Crystal record: CuAl2SiO6 (P-3m1)

CuAl2SiO6 was built from HgAl2SiO6 (P-3m1; itself made from InFeO3 by substitution) by replacing Hg by Cu.

Method
PBE+D3(BJ): plane-wave DFT (VASP), gave the structure

Computing times, on virtual CPUs of a shared server
Method | k-points | One run
PBE+D3(BJ) (VASP) | 12×12×2 | 4 min on 1 CPU
One run is the wall time to compute the 10-atom cell from scratch, at fixed geometry with those k-points, plus any analysis of its bands, orbitals and charges, which differs between methods.

A machine-learned potential finds that this structure, once disturbed, distorts and gains at least 91 meV per atom. The density of states is a broadened average over interpolated bands, and can be 20% or more from the value at the Fermi level itself. PBE+D3(BJ) often misses the gap of magnetic compounds like this one. Bulk CuAl2SiO6 was computed with parallel spins. At its relaxed geometry under PBE+D3(BJ), the lower of two antiparallel starts ends within 15 meV per magnetic atom, so the true order is left open.

Structure
data_CuAl2SiO6
_symmetry_space_group_name_H-M 'P-3m1'
_symmetry_Int_Tables_number 164
_cell_length_a 2.899
_cell_length_b 2.899
_cell_length_c 14.039
_cell_angle_alpha 90
_cell_angle_beta 90
_cell_angle_gamma 120
loop_
_atom_site_label
_atom_site_fract_x
_atom_site_fract_y
_atom_site_fract_z
O1 0 0 0.252
O2 0.6667 0.3333 0.439
O3 0.6667 0.3333 0.0848
Al1 0.6667 0.3333 0.2068
Si1 0 0 0.5
Cu1 0 0 0

Properties
Method | Formation energy (eV/atom) | Spin moment per atom (μB) | Volume per atom (Å³) | Density of states at E_F (states/eV per atom)
PBE+D3(BJ) | −2.162 | 0.10 | 10.22 | 0.31

It has no band gap in PBE+D3(BJ), and the states at the Fermi level are mainly Cu d and O p.